Relaxed structures: MoSSe

The amount of Cl in a sheet of MoSSe was varied, by putting it in place of one Se atom in cells of 36, 21 and 12 atoms. In each cell the atoms and the in-plane lattice relaxed.

A sheet of MoSSe, relaxed in PBE (Quantum ESPRESSO):
3
Lattice="3.2488 0 0 -1.6244 2.8136 0 0 0 16.2419" pbc="T T F"
S 1.624 0.938 6.504
Mo 0 1.876 8.032
Se 1.624 0.938 9.736

Cl substituting for Se in a sheet of MoSSe, 8.33% Cl, relaxed in PBE (Quantum ESPRESSO):
36
Lattice="0 11.2636 0 -9.7546 -5.6318 0 0 0 16.2419" pbc="T T F"
S -8.129 -4.693 6.513
S -6.493 -1.881 6.502
S -3.246 -1.874 6.514
S -8.129 0.932 6.514
S -4.877 0.939 6.517
S -1.627 0.95 6.502
S -9.746 3.748 6.502
S -6.512 3.748 6.502
S -3.257 3.758 6.514
S -0.01 3.75 6.502
S -4.876 6.581 6.502
S -1.626 6.57 6.517
Mo -6.481 -3.742 8.02
Mo -8.129 -0.954 8.032
Mo -4.878 -0.947 8.039
Mo -1.612 -0.931 8.032
Mo -9.748 1.882 8.039
Mo -6.51 1.882 8.039
Mo -3.244 1.881 8.039
Mo -0.022 1.89 8.02
Mo -8.129 4.668 8.02
Mo -4.891 4.701 8.032
Mo -1.625 4.685 8.039
Mo -3.259 7.513 8.039
Cl -8.129 -4.693 9.65
Se -6.5 -1.879 9.739
Se -3.239 -1.87 9.736
Se -8.129 0.924 9.736
Se -4.877 0.939 9.743
Se -1.626 0.942 9.739
Se -9.752 3.752 9.739
Se -6.506 3.752 9.739
Se -3.264 3.762 9.736
Se -0.003 3.753 9.739
Se -4.877 6.574 9.739
Se -1.626 6.57 9.743

Cl substituting for Se in a sheet of MoSSe, 14.3% Cl, spin-polarized, relaxed in PBE (Quantum ESPRESSO):
21
Lattice="8.1143 -2.8109 0 -1.6229 8.4326 0 0 0 16.2419" pbc="T T F"
S 6.488 -1.858 6.503
S 1.623 0.937 6.508
S 4.865 0.954 6.506
S -0.013 3.736 6.506
S 3.261 3.743 6.503
S 6.508 3.742 6.506
S 1.611 6.548 6.503
Mo 4.852 -0.93 8.031
Mo -0.01 1.872 8.023
Mo 3.249 1.883 8.023
Mo 6.491 1.874 8.043
Mo 1.625 4.667 8.031
Mo 4.882 4.696 8.031
Mo 0.007 7.489 8.023
Se 6.477 -1.864 9.74
Cl 1.623 0.937 9.715
Se 4.861 0.942 9.744
Se 0 3.739 9.744
Se 3.262 3.755 9.74
Se 6.499 3.752 9.744
Se 1.621 6.541 9.74

Cl substituting for Se in a sheet of MoSSe, 25% Cl, relaxed in PBE (Quantum ESPRESSO):
12
Lattice="6.4545 0 0 -3.2272 5.5897 0 0 0 16.2419" pbc="T T F"
S 1.614 0.932 6.472
S 4.841 0.963 6.502
S -0.027 3.711 6.502
S 3.254 3.711 6.502
Mo 0.02 1.851 8.026
Mo 3.207 1.851 8.026
Mo -1.614 4.682 8.026
Mo 1.614 4.658 8.018
Se 4.841 0.921 9.748
Se 0.009 3.732 9.748
Se 3.218 3.732 9.748
Cl 1.614 0.932 9.771
